Relaxed structures: Ta4NiP

Films of Ta4NiP with (101) faces were cut to different thicknesses. Each has the bulk's composition, and bare surfaces. The in-plane lattice was held at the bulk's, and all atoms relaxed.

Ta4NiP (P4/mcc), relaxed in r2SCAN:
{"group": "P4/mcc", "cell": {"a": 6.134, "c": 4.916}, "sites": [["Ni", "2a", 0, 0, 0.25], ["P", "2c", 0.5, 0.5, 0.25], ["Ta", "8m", 0.1607, 0.3364, 0]]}

Ta4NiP (P4/mcc), relaxed in PBEsol:
{"group": "P4/mcc", "cell": {"a": 6.102, "c": 4.895}, "sites": [["Ni", "2a", 0, 0, 0.25], ["P", "2c", 0.5, 0.5, 0.25], ["Ta", "8m", 0.1607, 0.3369, 0]]}

Ta4NiP (P4/mcc), relaxed in r2SCAN+rVV10:
{"group": "P4/mcc", "cell": {"a": 6.118, "c": 4.903}, "sites": [["Ni", "2a", 0, 0, 0.25], ["P", "2c", 0.5, 0.5, 0.25], ["Ta", "8m", 0.1605, 0.3364, 0]]}

The (101) surface of Ta4NiP (P4/mcc), 3.8 Å film, relaxed in r2SCAN:
12
Lattice="6.1336 0 0 0 7.8608 0 0 0 15.5919" pbc="T T F"
P 3.028 3.293 6.473
Ta 3.979 0.807 6.721
Ta 0.943 4.744 6.773
Ni 6.12 7.113 6.785
Ta 4.012 5.5 7.318
Ta 1.128 1.705 7.448
Ta 5.006 3.068 8.144
Ta 2.121 7.134 8.274
Ta 5.191 0.03 8.819
Ni 0.014 5.521 8.807
Ta 2.155 3.967 8.87
P 3.105 1.48 9.118

The (101) surface of Ta4NiP (P4/mcc), 3.8 Å film, relaxed in PBEsol:
12
Lattice="6.1017 0 0 0 7.8224 0 0 0 15.5919" pbc="T T F"
P 3.027 3.265 6.497
Ta 3.944 0.797 6.723
Ta 0.942 4.708 6.77
Ni 6.08 7.074 6.787
Ta 3.992 5.473 7.323
Ta 1.113 1.696 7.438
Ta 4.988 3.055 8.154
Ta 2.11 7.1 8.269
Ta 5.16 0.042 8.822
Ni 0.022 5.498 8.805
Ta 2.158 3.953 8.869
P 3.074 1.485 9.095

The (101) surface of Ta4NiP (P4/mcc), 3.8 Å film, relaxed in r2SCAN+rVV10:
12
Lattice="6.1185 0 0 0 7.8404 0 0 0 15.5919" pbc="T T F"
P 3.021 3.283 6.472
Ta 3.969 0.801 6.722
Ta 0.936 4.73 6.768
Ni 6.105 7.095 6.785
Ta 4.003 5.488 7.314
Ta 1.123 1.699 7.446
Ta 4.995 3.062 8.146
Ta 2.115 7.113 8.278
Ta 5.183 0.031 8.824
Ni 0.013 5.507 8.807
Ta 2.149 3.96 8.869
P 3.097 1.478 9.12

The (101) surface of Ta4NiP (P4/mcc), 5.7 Å film, relaxed in r2SCAN:
18
Lattice="6.1336 0 0 0 7.8608 0 0 0 17.5026" pbc="T T F"
P 3.026 3.339 6.536
Ta 4.138 0.725 6.703
Ta 0.919 4.833 6.677
Ni 6.101 7.143 6.854
Ta 3.995 5.582 7.25
Ta 1.058 1.66 7.301
Ta 5.135 3.155 8.286
Ta 2.118 7.128 8.471
P 3.142 1.615 8.751
Ni 6.121 5.545 8.751
Ta 2.118 3.962 9.031
Ta 5.135 0.075 9.217
Ta 1.058 1.57 10.201
Ta 3.995 5.509 10.253
Ni 6.101 3.948 10.648
Ta 4.138 2.504 10.8
Ta 0.919 6.258 10.826
P 3.026 7.752 10.967

The (101) surface of Ta4NiP (P4/mcc), 5.7 Å film, relaxed in PBEsol:
18
Lattice="6.1017 0 0 0 7.8224 0 0 0 17.5026" pbc="T T F"
P 3.028 3.293 6.581
Ta 4.102 0.719 6.709
Ta 0.924 4.771 6.685
Ni 6.071 7.097 6.854
Ta 1.051 1.655 7.294
Ta 3.97 5.548 7.256
Ta 5.108 3.133 8.307
Ta 2.106 7.092 8.465
P 3.107 1.607 8.751
Ni 6.093 5.518 8.751
Ta 2.106 3.944 9.038
Ta 5.108 0.081 9.196
Ta 1.051 1.559 10.208
Ta 3.97 5.488 10.247
Ni 6.071 3.939 10.649
Ta 4.102 2.496 10.793
Ta 0.924 6.266 10.818
P 3.028 7.744 10.921

The (101) surface of Ta4NiP (P4/mcc), 5.7 Å film, relaxed in r2SCAN+rVV10:
18
Lattice="6.1185 0 0 0 7.8404 0 0 0 17.5026" pbc="T T F"
P 3.023 3.327 6.538
Ta 4.124 0.723 6.701
Ta 0.912 4.814 6.674
Ni 6.088 7.123 6.856
Ta 1.056 1.655 7.298
Ta 3.987 5.57 7.25
Ta 5.124 3.147 8.29
Ta 2.112 7.109 8.474
P 3.132 1.611 8.751
Ni 6.108 5.531 8.751
Ta 2.112 3.953 9.028
Ta 5.124 0.075 9.213
Ta 1.056 1.567 10.204
Ta 3.987 5.492 10.253
Ni 6.088 3.939 10.647
Ta 4.124 2.499 10.801
Ta 0.912 6.248 10.829
P 3.023 7.735 10.964

The (101) surface of Ta4NiP (P4/mcc), 7.6 Å film, relaxed in r2SCAN:
24
Lattice="6.1336 0 0 0 7.8608 0 0 0 19.4132" pbc="T T F"
P 2.996 3.358 6.53
Ta 4.104 0.781 6.692
Ta 0.864 4.775 6.707
Ni 6.1 7.144 6.804
Ta 4.013 5.583 7.248
Ta 1.044 1.694 7.253
Ta 5.108 3.168 8.286
Ta 2.074 7.122 8.431
P 3.076 1.651 8.772
Ni 6.12 5.56 8.793
Ta 2.093 4.004 9.037
Ta 5.146 0.075 9.092
Ta 0.988 1.612 10.321
Ta 4.04 5.543 10.377
P 3.057 0.035 10.641
Ni 0.014 3.987 10.62
Ta 4.059 2.425 10.982
Ta 1.025 6.379 11.127
Ta 2.12 3.964 12.165
Ta 5.089 7.854 12.16
Ni 0.034 2.403 12.609
Ta 2.03 0.905 12.721
Ta 5.269 4.772 12.707
P 3.137 6.189 12.883

The (101) surface of Ta4NiP (P4/mcc), 7.6 Å film, relaxed in PBEsol:
24
Lattice="6.1017 0 0 0 7.8224 0 0 0 19.4132" pbc="T T F"
P 3.004 3.318 6.576
Ta 4.07 0.772 6.706
Ta 0.874 4.726 6.721
Ni 6.071 7.104 6.819
Ta 1.038 1.681 7.262
Ta 3.989 5.554 7.263
Ta 5.089 3.155 8.295
Ta 2.06 7.089 8.44
P 3.057 1.648 8.773
Ni 6.09 5.537 8.794
Ta 2.083 3.983 9.047
Ta 5.116 0.079 9.1
Ta 0.986 1.6 10.313
Ta 4.019 5.517 10.366
P 3.044 0.03 10.641
Ni 0.011 3.964 10.619
Ta 4.042 2.412 10.973
Ta 1.012 6.345 11.119
Ta 2.113 3.947 12.15
Ta 5.064 7.82 12.151
Ni 0.031 2.397 12.595
Ta 2.031 0.906 12.707
Ta 5.227 4.774 12.692
P 3.097 6.183 12.837

The (101) surface of Ta4NiP (P4/mcc), 7.6 Å film, relaxed in r2SCAN+rVV10:
24
Lattice="6.1185 0 0 0 7.8404 0 0 0 19.4132" pbc="T T F"
P 2.992 3.345 6.535
Ta 4.091 0.776 6.694
Ta 0.86 4.758 6.708
Ni 6.088 7.124 6.809
Ta 1.041 1.686 7.255
Ta 4.004 5.569 7.251
Ta 5.097 3.16 8.293
Ta 2.068 7.101 8.435
P 3.068 1.646 8.773
Ni 6.105 5.546 8.795
Ta 2.088 3.994 9.039
Ta 5.134 0.075 9.094
Ta 0.985 1.607 10.319
Ta 4.03 5.529 10.374
P 3.051 0.036 10.64
Ni 0.014 3.977 10.619
Ta 4.05 2.421 10.978
Ta 1.021 6.362 11.12
Ta 2.115 3.953 12.162
Ta 5.077 7.836 12.158
Ni 0.03 2.398 12.604
Ta 2.027 0.906 12.72
Ta 5.259 4.764 12.706
P 3.126 6.177 12.878
